Crystal record: Pt6Zn2N (Fm-3m)

Pt6Zn2N was derived from Ni6Zn2N (Fm-3m) by replacing Ni by Pt.

Method
r2SCAN: meta-GGA DFT (our DFT code), gave the structure
HSE06: hybrid DFT (our DFT code), relaxed for itself
PBEsol: plane-wave DFT (our DFT code), relaxed for itself
PET-OMat-S: machine-learned potential, relaxed for itself

Computing times, on virtual CPUs of a shared AMD EPYC server
Method | k-points | One run
r2SCAN (our DFT code) | 8×8×8 | 40 s on 1 CPU
PBEsol (our DFT code) | 8×8×8 | 21 s on 1 CPU
r2SCAN+rVV10 (our DFT code) | 8×8×8 | 20 s on 1 CPU
r2SCAN-L (VASP) | 8×8×8 | not given
HISS (our DFT code) | 8×8×8 | 30 s on 12 CPUs
HSE06 (our DFT code) | 8×8×8 | 30 s on 12 CPUs
PET-OMat-S | n/a | under 1 s on 1 CPU
One run is the wall time to compute the 9-atom cell from scratch, at fixed geometry with those k-points, plus any analysis of its bands, orbitals and charges, which differs between methods.

HSE06 tends to make a metal's bands too wide and its moments too large, so a GGA is often nearer to measurement. The density of states is a broadened average over interpolated bands, and can be 20% or more from the value at the Fermi level itself.

Structure
The crystal is cubic (Fm-3m). Its primitive cell in POSCAR format:
Pt6Zn2N
1.0
0 4.0176 4.0176
4.0176 0 4.0176
4.0176 4.0176 0
N Pt Zn
1 6 2
Direct
0 0 0
0.7435 0.2565 0.2565
0.2565 0.7435 0.7435
0.2565 0.7435 0.2565
0.7435 0.2565 0.7435
0.2565 0.2565 0.7435
0.7435 0.7435 0.2565
0.25 0.25 0.25
0.75 0.75 0.75

Properties
Property | r2SCAN | HSE06 | PBEsol | PET-OMat-S
Formation energy (eV/atom) | 0.019 | −0.059 | 0.026 | 0.009
Volume per atom (Å³) | 14.41 | 14.33 | 14.16 | 14.70
Bulk modulus (GPa) | n/a | n/a | n/a | 202
Density of states at E_F (states/eV per atom) | 0.55 | 0.47 | 0.58 | n/a
Highest phonon at Γ (cm⁻¹) | n/a | 470 | 487 | 473

It has no band gap in r2SCAN, and the states at the Fermi level are mainly Pt d. It has none in HISS or HSE06 either.

Stability
At 0 K, PBEsol finds it unstable, with imaginary vibration at the zone centre (down to 26i cm⁻¹).